Pt4S2Se5Te (P3m1)

The starting structure is that of PtSe2 (P-3m1), with 1/8 of the Se replaced by Te and 1/4 of the Se replaced by S in one ordered arrangement.

Method
We optimised the atoms and lattice with plane-wave r2SCAN+D3(BJ) in our DFT code, keeping the symmetry. For comparison we relaxed it with the hybrid HSE06+D3(BJ) (our DFT code) and rVV10 (our DFT code).

Computing times, on virtual CPUs of a shared AMD EPYC server
Method | k-points | One run
r2SCAN+D3(BJ) (our DFT code) | 10×10×2 | 2.4 min on 1 CPU
rVV10 (our DFT code) | 10×10×2 | 68 s on 1 CPU
TM (VASP) | 10×10×2 | not given
r2SCAN+rVV10 (VASP) | 10×10×2 | not given
sX-LDA (VASP) | 10×10×2 | not given
HSE06+D3(BJ) (our DFT code) | 10×10×2 | 1.8 min on 8 CPUs
One run is the wall time to compute the 12-atom cell from scratch, at fixed geometry with those k-points, plus any analysis of its bands, orbitals and charges, which differs between methods. sX-LDA (VASP) takes its exact exchange from every second k-point along each axis.

The formation energy's elemental references include the S8 molecule. HSE06+D3(BJ) (our DFT code): In tests on layered crystals, this functional made a layer's own lattice about 1% too small, and put the layers about 3% too close. HSE06+D3(BJ) tends to make a metal's bands too wide and its moments too large, so a GGA is often nearer to measurement. The density of states is a broadened average over interpolated bands, and can be 20% or more from the value at the Fermi level itself. The k-mesh alone can make changes of about 3% in the density of states, so its trend here is hardly resolved.

Properties
Property | r2SCAN+D3(BJ) | HSE06+D3(BJ) | rVV10
Formation energy (eV/atom) | −0.430 | −0.459 | −0.354
Volume per atom (Å³) | 20.79 | 18.93 | 21.65
Bulk modulus (GPa) | n/a | n/a | 53
Density of states within 0.4 eV of E_F (states/eV per atom) | 0.25 | 0.21 | 0.31

It has no band gap in r2SCAN+D3(BJ), and the states at the Fermi level are mainly Se p and Pt d. It has none in sX-LDA or HSE06+D3(BJ) either. The tight-binding model GFN1-xTB has no result, as its cell changes shape by over a third as it relaxes.

Stability
At 0 K, r2SCAN+D3(BJ) finds no imaginary vibration at the zone centre.

Structure
The crystal is trigonal (P3m1). Its primitive cell in fractional coordinates:
a, b, c = 3.723, 3.723, 20.782 Å; α, β, γ = 90°, 90°, 120°
S 0.3333 0.6667 0.3245
S 0.3333 0.6667 0.5606
Se 0.6667 0.3333 0.2069
Se 0.6667 0.3333 0.4434
Se 0.6667 0.3333 0.6779
Se 0.6667 0.3333 0.9232
Se 0.3333 0.6667 0.8026
Te 0.3333 0.6667 0.0597
Pt 0 0 0.9876
Pt 0 0 0.2686
Pt 0 0 0.5048
Pt 0 0 0.7402